Relaxed structures: WTaS2Se2

One point defect at a time was put into WTaS2Se2: Se-on-Ta antisite; W-on-Ta antisite. The perfect cell has 24 atoms. Its lattice was held, and the atoms relaxed.

A neutral Se-on-Ta antisite in WTaS2Se2 (P3m1), 24-atom cell, relaxed in PBE+D3(BJ) (VASP):
{"group": "P3m1", "cell": {"a": 6.579, "c": 12.354}, "sites": [["S", "1a", 0, 0, 0.6222], ["S", "1c", "2/3", "1/3", 0.1111], ["S", "3d", 0.164, 0.328, 0.1145], ["S", "3d", 0.5008, 0.0017, 0.6233], ["Se", "1a", 0, 0, 0.2993], ["Se", "1a", 0, 0, 0.8818], ["Se", "1c", "2/3", "1/3", 0.3686], ["Se", "3d", 0.001, 0.5005, 0.8826], ["Se", "3d", 0.1858, 0.3716, 0.3933], ["Ta", "3d", 0.0175, 0.5087, 0.2315], ["W", "1c", "2/3", "1/3", 0.7462], ["W", "3d", 0.1667, 0.3334, 0.745]]}
